Relaxed structures: WMo3Te8

In WMo3Te8, one Te atom in 24 (site 2 of 4) was replaced by Se or Sb. All runs used one cell of 36 atoms, in which the atoms and the lattice relaxed.

Se substituting for Te (site 2 of 4) in WMo3Te8 (P-6m2), 1 in 24, relaxed in rVV10:
{"group": "P31m", "cell": {"a": 6.214, "c": 28.415}, "sites": [["Mo", "1a", 0, 0, 0.9993], ["Mo", "2b", "1/3", "2/3", 0.9994], ["Mo", "3c", 0, 0.6667, 0.2502], ["Mo", "3c", 0, 0.6771, 0.7483], ["Se", "1a", 0, 0, 0.691], ["Te", "1a", 0, 0, 0.1858], ["Te", "1a", 0, 0, 0.3145], ["Te", "1a", 0, 0, 0.8151], ["Te", "2b", "1/3", "2/3", 0.1858], ["Te", "2b", "1/3", "2/3", 0.3145], ["Te", "2b", "1/3", "2/3", 0.6846], ["Te", "2b", "1/3", "2/3", 0.8117], ["Te", "3c", 0, 0.6662, 0.4366], ["Te", "3c", 0, 0.6662, 0.935], ["Te", "3c", 0, 0.6668, 0.0637], ["Te", "3c", 0, 0.6678, 0.5657], ["W", "1a", 0, 0, 0.5009], ["W", "2b", "1/3", "2/3", 0.5013]]}

Sb substituting for Te (site 2 of 4) in WMo3Te8 (P-6m2), 1 in 24, relaxed in rVV10:
{"group": "P31m", "cell": {"a": 6.241, "c": 28.198}, "sites": [["Mo", "1a", 0, 0, 0.999], ["Mo", "2b", "1/3", "2/3", 0.999], ["Mo", "3c", 0, 0.6646, 0.7478], ["Mo", "3c", 0, 0.6667, 0.2507], ["Sb", "1a", 0, 0, 0.6831], ["Te", "1a", 0, 0, 0.186], ["Te", "1a", 0, 0, 0.3152], ["Te", "1a", 0, 0, 0.8115], ["Te", "2b", "1/3", "2/3", 0.186], ["Te", "2b", "1/3", "2/3", 0.3152], ["Te", "2b", "1/3", "2/3", 0.6838], ["Te", "2b", "1/3", "2/3", 0.813], ["Te", "3c", 0, 0.6663, 0.4376], ["Te", "3c", 0, 0.6666, 0.0636], ["Te", "3c", 0, 0.6669, 0.9343], ["Te", "3c", 0, 0.6681, 0.5672], ["W", "1a", 0, 0, 0.5023], ["W", "2b", "1/3", "2/3", 0.5027]]}
